Relaxed structures: MgZnO2

A uniaxial stress strained MgZnO2 along [010]. Positive strain is tensile. Indices refer to the conventional cell of the ordered crystal (Ima2). On the cubic axes of the simpler crystal in which Mg and Zn aren't told apart, [010] is of the type <110>. The atoms and the rest of the lattice relaxed, so that the only stress is the imposed one.

MgZnO2 (Ima2), +0.75% uniaxial strain along [010], relaxed in PBEsol (VASP):
{"group": "Ima2", "cell": {"a": 6.454, "b": 6.474, "c": 9.099}, "sites": [["Mg", "4a", 0, 0, 0.5005], ["Mg", "4b", 0.25, 0.2479, 0.2515], ["O", "4b", 0.25, 0.001, 0.8753], ["O", "4b", 0.25, 0.0018, 0.3773], ["O", "8c", 0.0014, 0.2483, 0.6262], ["Zn", "4a", 0, 0, 0.0026], ["Zn", "4b", 0.25, 0.7473, 0.7516]]}

MgZnO2 (Ima2), +1.5% uniaxial strain along [010], relaxed in PBEsol (VASP):
{"group": "Ima2", "cell": {"a": 6.463, "b": 6.523, "c": 9.035}, "sites": [["Mg", "4a", 0, 0, 0.501], ["Mg", "4b", 0.25, 0.2477, 0.2519], ["O", "4b", 0.25, 0.0009, 0.8748], ["O", "4b", 0.25, 0.0018, 0.3773], ["O", "8c", 0.0014, 0.2485, 0.6259], ["Zn", "4a", 0, 0, 0.0028], ["Zn", "4b", 0.25, 0.747, 0.7519]]}

MgZnO2 (Ima2), +2.25% uniaxial strain along [010], relaxed in PBEsol (VASP):
{"group": "Ima2", "cell": {"a": 6.474, "b": 6.571, "c": 8.969}, "sites": [["Mg", "4a", 0, 0, 0.5015], ["Mg", "4b", 0.25, 0.2475, 0.2522], ["O", "4b", 0.25, 0.0009, 0.8742], ["O", "4b", 0.25, 0.0017, 0.3772], ["O", "8c", 0.0015, 0.2488, 0.6255], ["Zn", "4a", 0, 0, 0.0029], ["Zn", "4b", 0.25, 0.7468, 0.7522]]}

MgZnO2 (Ima2), +2.25% uniaxial strain along [010], other dimensions held, relaxed in PBEsol (VASP):
{"group": "Ima2", "cell": {"a": 6.445, "b": 6.571, "c": 9.159}, "sites": [["Mg", "4a", 0, 0, 0.5014], ["Mg", "4b", 0.25, 0.2477, 0.2523], ["O", "4b", 0.25, 0.0008, 0.8744], ["O", "4b", 0.25, 0.0016, 0.3767], ["O", "8c", 0.0014, 0.2486, 0.6254], ["Zn", "4a", 0, 0, 0.0034], ["Zn", "4b", 0.25, 0.747, 0.7524]]}
